Relaxed structures: BaIrNiAs2

In BaIrNiAs2, every Ir atom was replaced by Ru, Pt or Au. Each began in the structure of BaIrNiAs2, and the atoms and the lattice relaxed within its symmetry.

BaIrNiAs2 (I-4m2), relaxed in AM05 (VASP):
{"group": "I-4m2", "cell": {"a": 3.992, "c": 12.658}, "sites": [["As", "4e", 0, 0, 0.356], ["Ba", "2a", 0, 0, 0], ["Ir", "2d", 0, 0.5, 0.75], ["Ni", "2c", 0, 0.5, 0.25]]}

BaIrNiAs2 (I-4m2), relaxed in HSE06 (our DFT code):
{"group": "I-4m2", "cell": {"a": 4.092, "c": 12.399}, "sites": [["As", "4e", 0, 0, 0.351], ["Ba", "2a", 0, 0, 0], ["Ir", "2d", 0, 0.5, 0.75], ["Ni", "2c", 0, 0.5, 0.25]]}

BaIrNiAs2 (I-4m2), relaxed in HSEsol+SOC (our DFT code):
{"group": "I-4m2", "cell": {"a": 3.984, "c": 12.607}, "sites": [["As", "4e", 0, 0, 0.3542], ["Ba", "2a", 0, 0, 0], ["Ir", "2d", 0, 0.5, 0.75], ["Ni", "2c", 0, 0.5, 0.25]]}

BaRuNiAs2 (I-4m2), relaxed in AM05 (VASP):
{"group": "I-4m2", "cell": {"a": 3.918, "c": 12.967}, "sites": [["As", "4e", 0, 0, 0.355], ["Ba", "2a", 0, 0, 0], ["Ni", "2c", 0, 0.5, 0.25], ["Ru", "2d", 0, 0.5, 0.75]]}

BaRuNiAs2 (I-4m2), relaxed in r2SCAN+rVV10 (our DFT code):
{"group": "I-4m2", "cell": {"a": 3.934, "c": 13.087}, "sites": [["As", "4e", 0, 0, 0.3538], ["Ba", "2a", 0, 0, 0], ["Ni", "2c", 0, 0.5, 0.25], ["Ru", "2d", 0, 0.5, 0.75]]}

BaRuNiAs2 (I-4m2), relaxed in HSE06 (our DFT code):
{"group": "I-4m2", "cell": {"a": 3.917, "c": 13.182}, "sites": [["As", "4e", 0, 0, 0.3532], ["Ba", "2a", 0, 0, 0], ["Ni", "2c", 0, 0.5, 0.25], ["Ru", "2d", 0, 0.5, 0.75]]}

BaRuNiAs2 (I-4m2), relaxed in HSEsol+SOC (our DFT code):
{"group": "I-4m2", "cell": {"a": 3.878, "c": 13.048}, "sites": [["As", "4e", 0, 0, 0.3538], ["Ba", "2a", 0, 0, 0], ["Ni", "2c", 0, 0.5, 0.25], ["Ru", "2d", 0, 0.5, 0.75]]}

BaPtNiAs2 (I-4m2), unstable to distortion according to a learned potential, relaxed in PBEsol (our DFT code):
{"group": "I-4m2", "cell": {"a": 4.192, "c": 11.748}, "sites": [["As", "4e", 0, 0, 0.3557], ["Ba", "2a", 0, 0, 0], ["Ni", "2c", 0, 0.5, 0.25], ["Pt", "2d", 0, 0.5, 0.75]]}

BaPtNiAs2 (I-4m2), unstable to distortion according to a learned potential, relaxed in AM05 (VASP):
{"group": "I-4m2", "cell": {"a": 4.192, "c": 11.772}, "sites": [["As", "4e", 0, 0, 0.3552], ["Ba", "2a", 0, 0, 0], ["Ni", "2c", 0, 0.5, 0.25], ["Pt", "2d", 0, 0.5, 0.75]]}

BaPtNiAs2 (I-4m2), unstable to distortion according to a learned potential, relaxed in r2SCAN+rVV10 (our DFT code):
{"group": "I-4m2", "cell": {"a": 4.215, "c": 11.897}, "sites": [["As", "4e", 0, 0, 0.3528], ["Ba", "2a", 0, 0, 0], ["Ni", "2c", 0, 0.5, 0.25], ["Pt", "2d", 0, 0.5, 0.75]]}

BaPtNiAs2 (I-4m2), unstable to distortion according to a learned potential, relaxed in HSE06 (our DFT code):
{"group": "I-4m2", "cell": {"a": 4.32, "c": 11.443}, "sites": [["As", "4e", 0, 0, 0.3491], ["Ba", "2a", 0, 0, 0], ["Ni", "2c", 0, 0.5, 0.25], ["Pt", "2d", 0, 0.5, 0.75]]}

BaPtNiAs2 (I-4m2), unstable to distortion according to a learned potential, relaxed in HSEsol+SOC (our DFT code):
{"group": "I-4m2", "cell": {"a": 4.256, "c": 11.376}, "sites": [["As", "4e", 0, 0, 0.351], ["Ba", "2a", 0, 0, 0], ["Ni", "2c", 0, 0.5, 0.25], ["Pt", "2d", 0, 0.5, 0.75]]}

BaAuNiAs2 (I-4m2), unstable to distortion according to a learned potential, relaxed in PBEsol (our DFT code):
{"group": "I-4m2", "cell": {"a": 4.296, "c": 11.284}, "sites": [["As", "4e", 0, 0, 0.3667], ["Au", "2d", 0, 0.5, 0.75], ["Ba", "2a", 0, 0, 0], ["Ni", "2c", 0, 0.5, 0.25]]}

BaAuNiAs2 (I-4m2), unstable to distortion according to a learned potential, relaxed in AM05 (VASP):
{"group": "I-4m2", "cell": {"a": 4.302, "c": 11.256}, "sites": [["As", "4e", 0, 0, 0.3666], ["Au", "2d", 0, 0.5, 0.75], ["Ba", "2a", 0, 0, 0], ["Ni", "2c", 0, 0.5, 0.25]]}

BaAuNiAs2 (I-4m2), unstable to distortion according to a learned potential, relaxed in r2SCAN+rVV10 (our DFT code):
{"group": "I-4m2", "cell": {"a": 4.281, "c": 11.74}, "sites": [["As", "4e", 0, 0, 0.3622], ["Au", "2d", 0, 0.5, 0.75], ["Ba", "2a", 0, 0, 0], ["Ni", "2c", 0, 0.5, 0.25]]}
